Crystal record: NiCu3In2 (P-3m1)

The starting structure is that of Cu2In (P6_3/mmc), with 1/4 of the Cu replaced by Ni in one ordered arrangement.

r2SCAN: meta-GGA DFT (our DFT code), gave the structure
HSE06: hybrid DFT (our DFT code), relaxed for itself
PBEsol: plane-wave DFT (our DFT code), relaxed for itself
MACE-MPA-0: machine-learned potential, relaxed for itself

Computing times, on virtual CPUs of a shared AMD EPYC server
Method | k-points | One run
r2SCAN (our DFT code) | 10×10×7 | 52 s on 1 CPU
PBEsol (our DFT code) | 10×10×7 | 29 s on 1 CPU
r2SCAN (our DFT code, second run) | 10×10×7 | 24 s on 1 CPU
mBEEF (VASP) | 10×10×7 | not given
TM (VASP) | 10×10×7 | not given
HSE06 (our DFT code) | 8×8×6 | 35 s on 6 CPUs
MACE-MPA-0 | n/a | under 1 s on 1 CPU
PBEsol+DMFT (w2dynamics) | 10×10×6 | not given
One run is the wall time to compute the 6-atom cell from scratch, at fixed geometry with those k-points, plus any analysis of its bands, orbitals and charges, which differs between methods. DMFT's k-points and times are for primitive cells, which can have fewer atoms, and one run covers its bands and all the iterations of its loop.

The properties listed below are for a state with no moment on Ni. HSE06 tends to make a metal's bands too wide and its moments too large, so a GGA is often nearer to measurement. The density of states is a broadened average over interpolated bands, and can be 20% or more from the value at the Fermi level itself.

The crystal is trigonal (P-3m1). Its primitive cell in extended XYZ format, in Å:
6
Lattice="2.1411 0 3.7084 -4.2821 0 0 0 -5.4181 0" pbc="T T T"
Ni 0 -2.709 0
Cu 0 0 0
Cu 0 -0.903 2.472
Cu -2.141 -4.515 1.236
In 0 -3.702 2.472
In -2.141 -1.716 1.236

Property | r2SCAN | HSE06 | PBEsol | MACE-MPA-0
Formation energy (eV/atom) | −0.001 | −0.070 | −0.002 | 0.008
Volume per atom (Å³) | 14.34 | 14.66 | 14.14 | 14.80
Bulk modulus (GPa) | n/a | 114 | 133 | 114
Density of states at E_F (states/eV per atom) | 0.30 | 0.26 | 0.31 | n/a
Shear modulus (GPa) | n/a | n/a | 31 | 20
Debye temperature from elasticity (K) | n/a | n/a | 254 | 206
Highest phonon at Γ (cm⁻¹) | 198 | 188 | 201 | 184

It has no band gap in r2SCAN. It has none in HSE06 either. BLYP in the program VASP disagrees on the volume per atom, giving 16.01 Å³. Local-orbital BLYP in the program SIESTA disagrees on the volume per atom, giving 15.86 Å³. Dynamical mean-field theory (PBEsol+DMFT in w2dynamics; U = 8.5 eV and J = 0.93 eV on Ni d) describes the paramagnet at 600 K. Such results depend on U and J. The paramagnet is a Fermi liquid. It has a mass enhancement of 1.1 and no large unscreened d moment.

At 0 K, r2SCAN finds no imaginary vibration at the zone centre.